Relaxed structures: V2NbN3

Biaxial strain was applied to V2NbN3 in the (0001) plane. Positive strain is tensile. The atoms and the rest of the lattice relaxed, so that the only stress is the imposed one.

V2NbN3 (P-6), relaxed in LDA (GPAW):
{"group": "P-6", "cell": {"a": 4.934, "c": 2.743}, "sites": [["N", "3j", 0.0506, 0.3454, 0], ["Nb", "1b", 0, 0, 0.5], ["V", "1d", "1/3", "2/3", 0.5], ["V", "1e", "2/3", "1/3", 0]]}

V2NbN3 (P-6), relaxed in rSCAN (GPAW):
{"group": "P-6", "cell": {"a": 5.002, "c": 2.782}, "sites": [["N", "3j", 0.0486, 0.3436, 0], ["Nb", "1b", 0, 0, 0.5], ["V", "1d", "1/3", "2/3", 0.5], ["V", "1e", "2/3", "1/3", 0]]}

V2NbN3 (P-6), +0.75% biaxial strain in the (0001) plane, relaxed in r2SCAN (VASP):
{"group": "P-6", "cell": {"a": 5.046, "c": 2.777}, "sites": [["N", "3j", 0.0482, 0.3449, 0], ["Nb", "1b", 0, 0, 0.5], ["V", "1d", "1/3", "2/3", 0.5], ["V", "1e", "2/3", "1/3", 0]]}

V2NbN3 (P-6), +0.75% biaxial strain in the (0001) plane, relaxed in PBEsol (VASP):
{"group": "P-6", "cell": {"a": 5.014, "c": 2.758}, "sites": [["N", "3j", 0.0502, 0.346, 0], ["Nb", "1b", 0, 0, 0.5], ["V", "1d", "1/3", "2/3", 0.5], ["V", "1e", "2/3", "1/3", 0]]}

V2NbN3 (P-6), +0.75% biaxial strain in the (0001) plane, relaxed in LDA (GPAW):
{"group": "P-6", "cell": {"a": 4.971, "c": 2.734}, "sites": [["N", "3j", 0.0499, 0.3453, 0], ["Nb", "1b", 0, 0, 0.5], ["V", "1d", "1/3", "2/3", 0.5], ["V", "1e", "2/3", "1/3", 0]]}

V2NbN3 (P-6), +0.75% biaxial strain in the (0001) plane, relaxed in rSCAN (GPAW):
{"group": "P-6", "cell": {"a": 5.039, "c": 2.774}, "sites": [["N", "3j", 0.0479, 0.3435, 0], ["Nb", "1b", 0, 0, 0.5], ["V", "1d", "1/3", "2/3", 0.5], ["V", "1e", "2/3", "1/3", 0]]}

V2NbN3 (P-6), +1.5% biaxial strain in the (0001) plane, relaxed in r2SCAN (VASP):
{"group": "P-6", "cell": {"a": 5.083, "c": 2.77}, "sites": [["N", "3j", 0.0475, 0.3448, 0], ["Nb", "1b", 0, 0, 0.5], ["V", "1d", "1/3", "2/3", 0.5], ["V", "1e", "2/3", "1/3", 0]]}

V2NbN3 (P-6), +1.5% biaxial strain in the (0001) plane, relaxed in PBEsol (VASP):
{"group": "P-6", "cell": {"a": 5.051, "c": 2.75}, "sites": [["N", "3j", 0.0494, 0.3459, 0], ["Nb", "1b", 0, 0, 0.5], ["V", "1d", "1/3", "2/3", 0.5], ["V", "1e", "2/3", "1/3", 0]]}

V2NbN3 (P-6), +1.5% biaxial strain in the (0001) plane, relaxed in LDA (GPAW):
{"group": "P-6", "cell": {"a": 5.008, "c": 2.726}, "sites": [["N", "3j", 0.0492, 0.3453, 0], ["Nb", "1b", 0, 0, 0.5], ["V", "1d", "1/3", "2/3", 0.5], ["V", "1e", "2/3", "1/3", 0]]}

V2NbN3 (P-6), +1.5% biaxial strain in the (0001) plane, relaxed in rSCAN (GPAW):
{"group": "P-6", "cell": {"a": 5.077, "c": 2.766}, "sites": [["N", "3j", 0.0472, 0.3434, 0], ["Nb", "1b", 0, 0, 0.5], ["V", "1d", "1/3", "2/3", 0.5], ["V", "1e", "2/3", "1/3", 0]]}

V2NbN3 (P-6), +2.25% biaxial strain in the (0001) plane, relaxed in r2SCAN (VASP):
{"group": "P-6", "cell": {"a": 5.121, "c": 2.762}, "sites": [["N", "3j", 0.0468, 0.3447, 0], ["Nb", "1b", 0, 0, 0.5], ["V", "1d", "1/3", "2/3", 0.5], ["V", "1e", "2/3", "1/3", 0]]}

V2NbN3 (P-6), +2.25% biaxial strain in the (0001) plane, relaxed in PBEsol (VASP):
{"group": "P-6", "cell": {"a": 5.088, "c": 2.742}, "sites": [["N", "3j", 0.0487, 0.3458, 0], ["Nb", "1b", 0, 0, 0.5], ["V", "1d", "1/3", "2/3", 0.5], ["V", "1e", "2/3", "1/3", 0]]}

V2NbN3 (P-6), +2.25% biaxial strain in the (0001) plane, relaxed in LDA (GPAW):
{"group": "P-6", "cell": {"a": 5.045, "c": 2.718}, "sites": [["N", "3j", 0.0486, 0.3452, 0], ["Nb", "1b", 0, 0, 0.5], ["V", "1d", "1/3", "2/3", 0.5], ["V", "1e", "2/3", "1/3", 0]]}

V2NbN3 (P-6), +2.25% biaxial strain in the (0001) plane, relaxed in rSCAN (GPAW):
{"group": "P-6", "cell": {"a": 5.114, "c": 2.758}, "sites": [["N", "3j", 0.0465, 0.3433, 0], ["Nb", "1b", 0, 0, 0.5], ["V", "1d", "1/3", "2/3", 0.5], ["V", "1e", "2/3", "1/3", 0]]}

V2NbN3 (P-6), +2.25% biaxial strain in the (0001) plane, other dimensions held, relaxed in r2SCAN (VASP):
{"group": "P-6", "cell": {"a": 5.121, "c": 2.786}, "sites": [["N", "3j", 0.0465, 0.3441, 0], ["Nb", "1b", 0, 0, 0.5], ["V", "1d", "1/3", "2/3", 0.5], ["V", "1e", "2/3", "1/3", 0]]}

V2NbN3 (P-6), +2.25% biaxial strain in the (0001) plane, other dimensions held, relaxed in PBEsol (VASP):
{"group": "P-6", "cell": {"a": 5.088, "c": 2.767}, "sites": [["N", "3j", 0.0484, 0.3453, 0], ["Nb", "1b", 0, 0, 0.5], ["V", "1d", "1/3", "2/3", 0.5], ["V", "1e", "2/3", "1/3", 0]]}

V2NbN3 (P-6), +2.25% biaxial strain in the (0001) plane, other dimensions held, relaxed in LDA (GPAW):
{"group": "P-6", "cell": {"a": 5.045, "c": 2.743}, "sites": [["N", "3j", 0.0483, 0.3446, 0], ["Nb", "1b", 0, 0, 0.5], ["V", "1d", "1/3", "2/3", 0.5], ["V", "1e", "2/3", "1/3", 0]]}

V2NbN3 (P-6), +2.25% biaxial strain in the (0001) plane, other dimensions held, relaxed in rSCAN (GPAW):
{"group": "P-6", "cell": {"a": 5.114, "c": 2.782}, "sites": [["N", "3j", 0.0461, 0.3427, 0], ["Nb", "1b", 0, 0, 0.5], ["V", "1d", "1/3", "2/3", 0.5], ["V", "1e", "2/3", "1/3", 0]]}
